Computed properties of U2CuNiP4 (P21/m)

U2CuNiP4 was built from UNiSb2 (P4/nmm) by replacing Sb by P, then making a 2 + 2 superlattice of Ni and Cu (100) planes.

How was it computed?
The DFT code relaxed the cell in PBEsol, with the DFT code's soft PAW datasets, plane waves to 420 eV, Gaussian smearing of 0.1 eV. That geometry also served for the hybrid HSE06.

Computing times, on virtual CPUs of a shared AMD EPYC server
Method | k-points | One run
PBEsol | 9×4×4 | 1.7 min on 6 CPUs
HSE06 | 9×4×4 | 38 min on 16 CPUs
One run is the wall time to compute the 16-atom cell from scratch, at fixed geometry with those k-points, plus any analysis of its bands, orbitals and charges, which differs between methods.

The formation energy's elemental references include orthorhombic P. In compounds of U, Np and Pu the orbital moment opposes the spin and is usually the larger, so a spin moment doesn't compare with a measured moment. Several 5f metals to which DFT gives moments, such as δ-Pu and UAl2, really have no magnetic order. Spin-orbit coupling is left out of the properties listed below, though it is strong in a 5f shell. PBEsol: Without a Hubbard U, the 5f levels lie too near the Fermi level, and PBEsol's volumes for magnetic 5f compounds are typically 4 to 5% below the measured ones. HSE06: A partly filled 5f shell can settle in one of several states, which need not be the lowest, nor the same in every cell. HSE06 tends to make a metal's bands too wide and its moments too large, so a GGA is often nearer to measurement. Bulk U2CuNiP4 (2 + 2 superlattice) was computed with parallel spins. At its relaxed geometry under PBEsol, the lower of two antiparallel starts ends within 15 meV per magnetic atom, so the true order is left open. The k-mesh alone can make changes of about 3% in the density of states, so its trend here is hardly resolved.

Where are the atoms?
{"space_group": "P21/m (No. 11)", "abc_angstrom": [7.397, 3.699, 9.11], "angles": [90, 90.04, 90], "sites": [["Cu", "2e", 0.125, 0.25, 0.9999], ["Ni", "2e", 0.6261, 0.25, 0], ["P", "2e", 0.1273, 0.25, 0.4993], ["P", "2e", 0.623, 0.25, 0.5008], ["P", "2e", 0.1273, 0.75, 0.1619], ["P", "2e", 0.3774, 0.25, 0.8464], ["U", "2e", 0.8726, 0.25, 0.2691], ["U", "2e", 0.3773, 0.25, 0.2657]]}

What does the calculation predict?
Property | PBEsol | HSE06
Formation energy (eV/atom) | −0.734 | n/a
Spin moment per atom (μB) | 0.39 | 0.49
Volume per atom (Å³) | 15.58 | n/a

It has no band gap in PBEsol, and the states at the Fermi level are mainly U f. It has none in HSE06 either. r2SCAN in a DFT program has no result, as it didn't converge within the allowed steps.

What is known of its stability?
At 0 K, the machine-learned potential PET-OMat-S finds it unstable, with imaginary vibration in a supercell of 32 atoms (down to 28i cm⁻¹).